Relaxed structures from a DFT study of GaN (P63mc) with Sn on 6.25% of the Ga sites (2.7×10²¹ cm⁻³); periodic array of neutral dopants, at the undoped r2SCAN lattice

They can include metastable forms, forms that only their symmetry keeps from distorting, and reference structures, such as a clean host or a free molecule. Many lattices were held, and may come from another functional.

A doped cell (Ga15SnN16), relaxed in r2SCAN on the undoped crystal's lattice:
{"group": "P3m1", "cell": {"a": 6.368, "c": 10.369}, "sites": [["Ga", "1a", 0, 0, 0.2502], ["Ga", "1a", 0, 0, 0.7503], ["Ga", "1b", "1/3", "2/3", 0.0005], ["Ga", "3d", 0.3313, 0.1657, 0.0002], ["Ga", "3d", 0.3323, 0.1662, 0.4993], ["Ga", "3d", 0.5017, 0.0034, 0.7557], ["Ga", "3d", 0.5025, 0.005, 0.2452], ["N", "1a", 0, 0, 0.0632], ["N", "1a", 0, 0, 0.5616], ["N", "1b", "1/3", "2/3", 0.2972], ["N", "1b", "1/3", "2/3", 0.8113], ["N", "3d", 0.3307, 0.1653, 0.8134], ["N", "3d", 0.3341, 0.1671, 0.3114], ["N", "3d", 0.5008, 0.0016, 0.0589], ["N", "3d", 0.5082, 0.0163, 0.5675], ["Sn", "1b", "1/3", "2/3", 0.4981]]}
